Relaxed structures: ScInGaN3

In ScInGaN3, every Sc atom was replaced by Al or Y. Each began in the structure of ScInGaN3, and the atoms and the lattice relaxed within its symmetry.

ScInGaN3 (I4mm), unstable to distortion according to a learned potential, relaxed in PBE (Quantum ESPRESSO):
{"group": "I4mm", "cell": {"a": 3.22, "c": 13.375}, "sites": [["Ga", "2a", 0, 0, 0.3322], ["In", "2a", 0, 0, 0.9976], ["N", "2a", 0, 0, 0.1736], ["N", "2a", 0, 0, 0.4914], ["N", "2a", 0, 0, 0.8313], ["Sc", "2a", 0, 0, 0.674]]}

AlInGaN3 (I4mm), held on the lattice of ScInGaN3, relaxed in PBE (Quantum ESPRESSO):
{"group": "I4mm", "cell": {"a": 3.22, "c": 13.375}, "sites": [["Al", "2a", 0, 0, 0.6688], ["Ga", "2a", 0, 0, 0.3201], ["In", "2a", 0, 0, 0.9988], ["N", "2a", 0, 0, 0.1736], ["N", "2a", 0, 0, 0.5151], ["N", "2a", 0, 0, 0.8235]]}
